Relaxed structures: Fe6PtNi2

Films of Fe6PtNi2 were cut with (001) or (100) faces. Each has the bulk's composition, and bare surfaces. Indices refer to the conventional cell of the ordered crystal (C2/m). The in-plane lattice was held at the bulk's, and all atoms relaxed.

The (001) surface of Fe6PtNi2 (C2/m), 10.5 Å film, spin-polarized, relaxed in PBEsol:
18
Lattice="5.8525 -0.0001 0 -1.0794 3.3868 0 0 0 21.9141" pbc="T T F"
Fe 0.001 0 6.639
Fe 3.623 1.155 6.59
Ni 1.252 2.264 6.56
Pt 1.828 0.583 8.31
Fe 3.055 2.839 8.306
Fe -0.488 1.71 8.371
Fe 0.067 0.022 10.112
Fe 3.578 1.14 10.084
Ni 1.294 2.278 10.155
Fe 1.854 0.591 11.83
Fe -0.489 1.71 11.803
Ni 3.058 2.84 11.759
Fe 0.067 0.021 13.543
Pt 3.604 1.149 13.604
Fe 1.297 2.279 13.608
Fe 1.809 0.576 15.324
Fe -0.423 1.731 15.275
Ni 3.1 2.854 15.354

The (100) surface of Fe6PtNi2 (C2/m), 10.5 Å film, spin-polarized, relaxed in PBEsol:
18
Lattice="3.5547 0 0 0 5.5909 0 0 0 22.9142" pbc="T T F"
Fe 1.777 3.003 6.572
Fe 0 1.279 7.033
Fe 1.777 5.186 7.765
Ni 0 3.652 8.145
Pt 1.777 1.902 8.805
Ni 0 0.177 9.444
Fe 1.777 4.158 9.997
Fe 0 2.487 10.583
Fe 1.777 0.851 11.166
Fe 0 4.831 11.748
Fe 1.777 3.195 12.332
Fe 0 1.523 12.917
Ni 1.777 5.505 13.47
Pt 0 3.78 14.109
Ni 1.777 2.03 14.769
Fe 0 0.496 15.149
Fe 1.777 4.403 15.881
Fe 0 2.679 16.342
